Relaxed structures: HfPd2Al

Hydrostatic pressure was applied to HfPd2Al. The atoms and the lattice relaxed at each pressure.

HfPd2Al (Fm-3m), at 4 GPa, relaxed in PBEsol (VASP):
{"group": "Fm-3m", "cell": {"a": 6.301}, "sites": [["Al", "4a", 0, 0, 0], ["Hf", "4b", 0, 0, 0.5], ["Pd", "8c", 0.25, 0.25, 0.25]]}

HfPd2Al (Fm-3m), at 4 GPa, relaxed in LDA (GPAW):
{"group": "Fm-3m", "cell": {"a": 6.259}, "sites": [["Al", "4a", 0, 0, 0], ["Hf", "4b", 0, 0, 0.5], ["Pd", "8c", 0.25, 0.25, 0.25]]}

HfPd2Al (Fm-3m), at 4 GPa, relaxed in r2SCAN (GPAW):
{"group": "Fm-3m", "cell": {"a": 6.346}, "sites": [["Al", "4a", 0, 0, 0], ["Hf", "4b", 0, 0, 0.5], ["Pd", "8c", 0.25, 0.25, 0.25]]}

HfPd2Al (Fm-3m), at 8 GPa, relaxed in PBEsol (VASP):
{"group": "Fm-3m", "cell": {"a": 6.26}, "sites": [["Al", "4a", 0, 0, 0], ["Hf", "4b", 0, 0, 0.5], ["Pd", "8c", 0.25, 0.25, 0.25]]}

HfPd2Al (Fm-3m), at 8 GPa, relaxed in LDA (GPAW):
{"group": "Fm-3m", "cell": {"a": 6.22}, "sites": [["Al", "4a", 0, 0, 0], ["Hf", "4b", 0, 0, 0.5], ["Pd", "8c", 0.25, 0.25, 0.25]]}

HfPd2Al (Fm-3m), at 8 GPa, relaxed in r2SCAN (GPAW):
{"group": "Fm-3m", "cell": {"a": 6.303}, "sites": [["Al", "4a", 0, 0, 0], ["Hf", "4b", 0, 0, 0.5], ["Pd", "8c", 0.25, 0.25, 0.25]]}

HfPd2Al (Fm-3m), at 16 GPa, relaxed in PBEsol (VASP):
{"group": "Fm-3m", "cell": {"a": 6.186}, "sites": [["Al", "4a", 0, 0, 0], ["Hf", "4b", 0, 0, 0.5], ["Pd", "8c", 0.25, 0.25, 0.25]]}

HfPd2Al (Fm-3m), at 16 GPa, relaxed in LDA (GPAW):
{"group": "Fm-3m", "cell": {"a": 6.151}, "sites": [["Al", "4a", 0, 0, 0], ["Hf", "4b", 0, 0, 0.5], ["Pd", "8c", 0.25, 0.25, 0.25]]}

HfPd2Al (Fm-3m), at 16 GPa, relaxed in r2SCAN (GPAW):
{"group": "Fm-3m", "cell": {"a": 6.229}, "sites": [["Al", "4a", 0, 0, 0], ["Hf", "4b", 0, 0, 0.5], ["Pd", "8c", 0.25, 0.25, 0.25]]}
